Orthorhombic EuZn2SiGe from first principles

EuZn2SiGe was derived from EuZn2Si2 (I4/mmm) by replacing 50% of the Si by Ge in an ordered pattern.

Method
Structure relaxed by PBEsol in our DFT code. Also run on that structure: the hybrid HSE06 (our DFT code).

Computing times, on virtual CPUs of a shared AMD EPYC server
Method | k-points | One run
PBEsol (our DFT code) | 6×5×6 | 78 s on 1 CPU
r2SCAN (VASP) | 6×5×6 | not given
mBEEF (VASP) | 6×5×6 | not given
HSE06 (our DFT code) | 6×5×6 | 82 s on 12 CPUs
One run is the wall time to compute the 10-atom cell from scratch, at fixed geometry with those k-points, plus any analysis of its bands, orbitals and charges, which differs between methods.

PBEsol: This metal's shear constants change too much with the k-mesh or smearing to give. PBEsol: Without U the 4f levels lie too near the Fermi level. HSE06: An open 4f shell can settle in one of several states, which need not be the lowest. HSE06 tends to make a metal's bands too wide and its moments too large, so a GGA is often nearer to measurement. The density of states is a broadened average over interpolated bands, and can be 20% or more from the value at the Fermi level itself. Bulk EuZn2SiGe was computed with parallel spins. At its relaxed geometry under PBEsol, the lower of two antiparallel starts ends within 15 meV per magnetic atom, so the true order is left open.

Structure
The crystal is orthorhombic (Cmcm). Its primitive cell in fractional coordinates:
a, b, c = 5.926, 5.906, 5.973 Å; α, β, γ = 90°, 119.74°, 90°
Si 0.6161 0 0.2322
Si 0.8839 0.5 0.7678
Ge 0.1167 0.5 0.2334
Ge 0.3833 0 0.7666
Zn 0.5106 0.25 0.5
Zn 0.9894 0.75 0.5
Zn 0.9894 0.25 0.5
Zn 0.5106 0.75 0.5
Eu 0.0036 0 0.0072
Eu 0.4964 0.5 0.9928

Properties
Formation energy (eV/atom): PBEsol gives −0.438
Spin moment per atom (μB): PBEsol gives 1.38, HSE06 gives 1.40
Volume per atom (Å³): PBEsol gives 18.15
Density of states within 0.4 eV of E_F (states/eV per atom): PBEsol gives 0.74, HSE06 gives 0.22

It has no band gap in PBEsol. It has none in HSE06 either.

Stability
At 0 K, the machine-learned potential PET-OMat-S finds it unstable, with imaginary vibration at the zone centre (down to 35i cm⁻¹). Its PBEsol energy of mixing from EuZn2Si2 and EuZn2Ge2 in the I4/mmm structure is +3 meV/atom.